Relaxed structures: Sr3Ca4

Films of Sr3Ca4 were cut with (001) or (101) faces. Each has the bulk's composition, and bare surfaces. Indices refer to the conventional cell of the ordered crystal (I4/mmm). On the cubic axes of the simpler crystal in which Ca and Sr aren't told apart, (001) is of the type {100} and (101) is of the type {710}. The in-plane lattice was held at the bulk's, and all atoms relaxed.

Sr3Ca4 (I4/mmm), relaxed in WC (SIESTA):
{"group": "I4/mmm", "cell": {"a": 4.489, "c": 30.109}, "sites": [["Ca", "4e", 0, 0, 0.1381], ["Ca", "4e", 0, 0, 0.4272], ["Sr", "2a", 0, 0, 0], ["Sr", "4e", 0, 0, 0.2896]]}

The (001) surface of Sr3Ca4 (I4/mmm), 15.1 Å film, relaxed in r2SCAN (our DFT code):
7
Lattice="4.6593 0 0 0 4.6593 0 0 0 25.6983" pbc="T T F"
Sr 0 0 6.221
Ca 2.33 2.33 8.562
Ca 0 0 10.515
Sr 2.33 2.33 12.849
Ca 0 0 15.184
Ca 2.33 2.33 17.137
Sr 0 0 19.477

The (001) surface of Sr3Ca4 (I4/mmm), 15.1 Å film, relaxed in PBEsol (our DFT code):
7
Lattice="4.5613 0 0 0 4.5613 0 0 0 25.6983" pbc="T T F"
Sr 0 0 6.434
Ca 2.281 2.281 8.714
Ca 0 0 10.613
Sr 2.281 2.281 12.849
Ca 0 0 15.085
Ca 2.281 2.281 16.984
Sr 0 0 19.264

The (001) surface of Sr3Ca4 (I4/mmm), 15.1 Å film, relaxed in r2SCAN+rVV10 (our DFT code):
7
Lattice="4.6453 0 0 0 4.6453 0 0 0 25.6983" pbc="T T F"
Sr 0 0 6.247
Ca 2.323 2.323 8.586
Ca 0 0 10.532
Sr 2.323 2.323 12.849
Ca 0 0 15.166
Ca 2.323 2.323 17.112
Sr 0 0 19.452

The (001) surface of Sr3Ca4 (I4/mmm), 15.1 Å film, relaxed in WC (SIESTA):
7
Lattice="4.4889 0 0 0 4.4889 0 0 0 25.6983" pbc="T T F"
Sr 0 0 6.544
Ca 2.244 2.244 8.744
Ca 0 0 10.653
Sr 2.244 2.244 12.849
Ca 0 0 15.046
Ca 2.244 2.244 16.955
Sr 0 0 19.155

The (101) surface of Sr3Ca4 (I4/mmm), 9.0 Å film, relaxed in r2SCAN (our DFT code):
14
Lattice="4.6593 0 0 -2.3297 15.8519 0 0 0 21.3637" pbc="T T F"
Ca 2.33 2.163 6.56
Sr 2.33 6.303 6.955
Ca 2.33 10.799 7.863
Sr 2.33 15.043 8.286
Ca 0 3.678 9.057
Sr 0 8.258 9.789
Ca 0 12.52 10.518
Ca 2.33 1.222 10.846
Sr 2.33 5.485 11.575
Ca 2.33 10.064 12.306
Sr 2.33 14.551 13.078
Ca 0 2.943 13.5
Sr 0 7.439 14.408
Ca 0 11.579 14.804

The (101) surface of Sr3Ca4 (I4/mmm), 9.0 Å film, relaxed in PBEsol (our DFT code):
14
Lattice="4.5613 0 0 -2.2806 15.3145 0 0 0 21.3637" pbc="T T F"
Ca 2.281 2.081 6.605
Sr 2.281 6.115 7.022
Ca 2.281 10.428 7.892
Sr 2.281 14.55 8.361
Ca 0 3.566 9.073
Sr 0 7.974 9.814
Ca 0 12.078 10.51
Ca 2.281 1.198 10.853
Sr 2.281 5.302 11.55
Ca 2.281 9.71 12.29
Sr 2.281 14.041 13.003
Ca 0 2.848 13.472
Sr 0 7.161 14.342
Ca 0 11.195 14.759

The (101) surface of Sr3Ca4 (I4/mmm), 9.0 Å film, relaxed in r2SCAN+rVV10 (our DFT code):
14
Lattice="4.6453 0 0 -2.3226 15.6879 0 0 0 21.3637" pbc="T T F"
Ca 2.323 2.152 6.515
Sr 2.323 6.267 6.951
Ca 2.323 10.693 7.831
Sr 2.323 14.904 8.28
Ca 0 3.633 9.036
Sr 0 8.185 9.799
Ca 0 12.394 10.505
Ca 2.323 1.206 10.859
Sr 2.323 5.415 11.565
Ca 2.323 9.967 12.328
Sr 2.323 14.384 13.084
Ca 0 2.907 13.533
Sr 0 7.333 14.412
Ca 0 11.448 14.849

The (101) surface of Sr3Ca4 (I4/mmm), 9.0 Å film, relaxed in WC (SIESTA):
14
Lattice="4.4889 0 0 -2.2445 15.2203 0 0 0 21.3637" pbc="T T F"
Ca 2.244 1.996 6.858
Sr 2.244 6.052 7.138
Ca 2.244 10.308 8.079
Sr 2.244 14.406 8.48
Ca 0 3.624 9.177
Sr 0 7.85 9.816
Ca 0 11.985 10.58
Ca 2.244 1.209 10.783
Sr 2.244 5.344 11.548
Ca 2.244 9.57 12.187
Sr 2.244 14.009 12.884
Ca 0 2.886 13.285
Sr 0 7.143 14.225
Ca 0 11.198 14.505
